Mn5NiCo6 (Cmmm)

This crystal was modelled from Mn5FeCo6 (Cmmm) by replacing Fe by Ni.

Method
Structure relaxed by r2SCAN in the program VASP. Relaxed separately: PBEsol (VASP) and the machine-learned potential MACE-MPA-0.

Computing times, on virtual CPUs of a shared Intel Xeon server
Method | k-points | One run
r2SCAN (VASP) | 9×9×6 | 30 min on 16 CPUs
PBEsol (VASP) | 9×9×6 | 5.3 min on 16 CPUs
MACE-MPA-0 | n/a | under 1 s on 1 CPU
One run is the wall time to compute the 12-atom cell from scratch, at fixed geometry with those k-points, plus any analysis of its bands, orbitals and charges, which differs between methods.

r2SCAN tends to overstate a metal's moments. The formation energy's elemental references include antiferromagnetic fcc Mn. The density of states is a broadened average over interpolated bands, and can be 20% or more from the value at the Fermi level itself. The spins were started parallel, and another order may lie lower.

Structure
The crystal is orthorhombic (Cmmm). Its primitive cell in fractional coordinates:
a, b, c = 6.397, 6.397, 5.721 Å; α, β, γ = 90°, 90°, 143.22°
Mn 0 0 0
Mn 0.6672 0.3328 0
Mn 0.3328 0.6672 0
Mn 0.6688 0.3312 0.5
Mn 0.3312 0.6688 0.5
Ni 0 0 0.5
Co 0.5 0.5 0.2573
Co 0.5 0.5 0.7427
Co 0.8363 0.1637 0.254
Co 0.1637 0.8363 0.746
Co 0.1637 0.8363 0.254
Co 0.8363 0.1637 0.746

Properties
Property | r2SCAN | PBEsol | MACE-MPA-0
Formation energy (eV/atom) | −0.105 | 0.057 | 0.002
Spin moment per atom (μB) | 2.21 | 1.79 | n/a
Volume per atom (Å³) | 11.68 | 10.94 | 11.65
Bulk modulus (GPa) | n/a | n/a | 165
Density of states within 0.4 eV of E_F (states/eV per atom) | 0.91 | 1.18 | n/a

It has no band gap in r2SCAN, and the states at the Fermi level are mainly Co d and Mn d.

Stability
At 0 K, MACE-MPA-0 finds no imaginary vibration at the zone centre.